Relaxed structures: CdAl2Te4

In CdAl2Te4, one Cd atom in 4 was replaced by Ga or Ag. All runs used one cell of 28 atoms, in which the atoms and the lattice relaxed.

CdAl2Te4 (I41/amd), relaxed in r2SCAN (VASP):
{"group": "I4_1/amd", "origin": 2, "cell": {"a": 8.36, "c": 11.799}, "sites": [["Al", "8d", 0, 0, 0.5], ["Cd", "4a", 0, 0.25, 0.875], ["Te", "16h", 0, 0.0248, 0.2622]]}

CdAl2Te4 (I41/amd), relaxed in PBE (VASP):
{"group": "I4_1/amd", "origin": 2, "cell": {"a": 8.422, "c": 11.875}, "sites": [["Al", "8d", 0, 0, 0.5], ["Cd", "4a", 0, 0.25, 0.875], ["Te", "16h", 0, 0.0257, 0.2626]]}

Ga substituting for Cd in CdAl2Te4 (I41/amd), 1 in 4, spin-polarized, relaxed in r2SCAN (VASP):
{"group": "P-4m2", "cell": {"a": 8.358, "c": 11.708}, "sites": [["Al", "4j", 0, 0.2486, 0.3743], ["Al", "4k", 0.2526, 0.5, 0.1224], ["Cd", "1c", 0.5, 0.5, 0.5], ["Cd", "2g", 0, 0.5, 0.7496], ["Ga", "1a", 0, 0, 0], ["Te", "4j", 0, 0.2251, 0.6136], ["Te", "4j", 0, 0.27, 0.1303], ["Te", "4k", 0.2238, 0.5, 0.3607], ["Te", "4k", 0.2751, 0.5, 0.8854]]}

Ga substituting for Cd in CdAl2Te4 (I41/amd), 1 in 4, spin-polarized, relaxed in PBE (VASP):
{"group": "P-4m2", "cell": {"a": 8.416, "c": 11.809}, "sites": [["Al", "4j", 0, 0.2489, 0.3743], ["Al", "4k", 0.2526, 0.5, 0.1231], ["Cd", "1c", 0.5, 0.5, 0.5], ["Cd", "2g", 0, 0.5, 0.7492], ["Ga", "1a", 0, 0, 0], ["Te", "4j", 0, 0.2245, 0.6131], ["Te", "4j", 0, 0.2719, 0.1315], ["Te", "4k", 0.2233, 0.5, 0.3609], ["Te", "4k", 0.2751, 0.5, 0.8864]]}

Ag substituting for Cd in CdAl2Te4 (I41/amd), 1 in 4, relaxed in r2SCAN (VASP):
{"group": "P-4m2", "cell": {"a": 8.319, "c": 11.801}, "sites": [["Ag", "1a", 0, 0, 0], ["Al", "4j", 0, 0.2506, 0.3725], ["Al", "4k", 0.2483, 0.5, 0.1253], ["Cd", "1c", 0.5, 0.5, 0.5], ["Cd", "2g", 0, 0.5, 0.7509], ["Te", "4j", 0, 0.2266, 0.6115], ["Te", "4j", 0, 0.2702, 0.1359], ["Te", "4k", 0.2269, 0.5, 0.362], ["Te", "4k", 0.2745, 0.5, 0.8876]]}

Ag substituting for Cd in CdAl2Te4 (I41/amd), 1 in 4, relaxed in PBE (VASP):
{"group": "P-4m2", "cell": {"a": 8.386, "c": 11.852}, "sites": [["Ag", "1a", 0, 0, 0], ["Al", "4j", 0, 0.2503, 0.3725], ["Al", "4k", 0.2467, 0.5, 0.125], ["Cd", "1c", 0.5, 0.5, 0.5], ["Cd", "2g", 0, 0.5, 0.7516], ["Te", "4j", 0, 0.2257, 0.6114], ["Te", "4j", 0, 0.2707, 0.1354], ["Te", "4k", 0.2256, 0.5, 0.3619], ["Te", "4k", 0.2762, 0.5, 0.8874]]}
